Relaxed structures: Se

In pure Se, one Se atom in 27 was replaced by S, As or Bi. All runs used one cell of 27 atoms, in which the atoms and the lattice relaxed.

Se (P3121), relaxed in PBE+D3(BJ) (VASP):
{"group": "P3_121", "cell": {"a": 4.133, "c": 5.122}, "sites": [["Se", "3a", 0, 0.2401, "2/3"]]}

S substituting for Se in Se (P3121), 1 in 27, relaxed in PBE+D3(BJ) (VASP):
27
Lattice="6.1918 -3.5748 5.1052 -0.0331 -7.1821 -5.0875 6.2034 3.6197 -5.0875" pbc="T T T"
Se 6.68 -4.414 -8.402
S 6.603 -2.824 -6.779
Se 5.188 -3.553 -5.157
Se 3.11 -7.167 -5.066
Se 9.334 -3.559 -5.086
Se 7.265 0.075 -5.094
Se 11.377 -7.149 -5.03
Se 4.617 -8.036 -3.38
Se 8.714 -8.02 -3.368
Se 2.579 -4.421 -3.377
Se 6.662 -4.427 -3.424
Se 10.793 -4.402 -3.368
Se 4.622 -0.839 -3.406
Se 8.747 -0.821 -3.404
Se 4.633 -6.311 -1.685
Se 8.7 -6.279 -1.684
Se 2.567 -2.69 -1.692
Se 6.681 -2.712 -1.715
Se 10.793 -2.667 -1.681
Se 4.62 0.866 -1.692
Se 8.787 0.872 -1.682
Se 7.254 -7.16 0.038
Se 5.197 -3.57 0.004
Se 9.307 -3.543 0.014
Se 7.273 0.013 0.002
Se 6.682 -4.427 1.718
Se 6.682 -2.713 3.436

As substituting for Se in Se (P3121), 1 in 27, relaxed in PBE+D3(BJ) (VASP):
27
Lattice="6.0397 -3.487 5.0699 -0.0162 -7.1493 -5.1748 6.1834 3.5887 -5.1748" pbc="T T T"
Se 6.703 -4.345 -8.598
As 6.746 -2.492 -6.923
Se 8.931 -3.402 -5.519
Se 7.155 -7.068 -5.262
Se 11.262 -7.004 -5.252
Se 5.163 -3.456 -5.248
Se 7.212 0.028 -5.18
Se 4.53 -7.985 -3.546
Se 8.619 -7.913 -3.514
Se 2.513 -4.418 -3.492
Se 6.62 -4.325 -3.524
Se 8.713 -0.899 -3.476
Se 4.618 -0.854 -3.423
Se 10.906 -4.542 -3.257
Se 4.402 -6.253 -1.847
Se 8.521 -6.204 -1.806
Se 6.595 -2.659 -1.767
Se 10.718 -2.741 -1.754
Se 8.701 0.851 -1.796
Se 2.496 -2.732 -1.748
Se 4.587 0.889 -1.748
Se 6.999 -7.068 -0.125
Se 5.081 -3.518 -0.072
Se 9.154 -3.496 -0.056
Se 3.062 0.045 -0.073
Se 6.563 -4.374 1.646
Se 6.55 -2.633 3.34

Bi substituting for Se in Se (P3121), 1 in 27, relaxed in PBE+D3(BJ) (VASP):
27
Lattice="6.1355 -3.5423 5.0868 0.0461 -7.201 -5.2262 6.2593 3.5606 -5.2262" pbc="T T T"
Se 6.752 -4.58 -8.854
Bi 6.887 -2.546 -6.999
Se 9.237 -3.523 -5.528
Se 11.465 -7.103 -5.411
Se 7.321 -7.142 -5.312
Se 7.384 -0.017 -5.238
Se 5.193 -3.68 -5.144
Se 4.636 -8.075 -3.6
Se 8.826 -8.01 -3.599
Se 2.569 -4.412 -3.534
Se 6.787 -4.402 -3.5
Se 4.666 -0.902 -3.459
Se 8.833 -0.916 -3.504
Se 11.002 -4.541 -3.384
Se 4.57 -6.343 -1.899
Se 8.795 -6.341 -1.855
Se 10.847 -2.793 -1.786
Se 2.582 -2.722 -1.773
Se 6.699 -2.719 -1.769
Se 4.641 0.845 -1.773
Se 8.736 0.868 -1.831
Se 7.202 -7.148 -0.181
Se 5.186 -3.59 -0.085
Se 9.313 -3.602 -0.086
Se 3.116 -0.007 -0.087
Se 6.663 -4.443 1.625
Se 6.661 -2.697 3.31
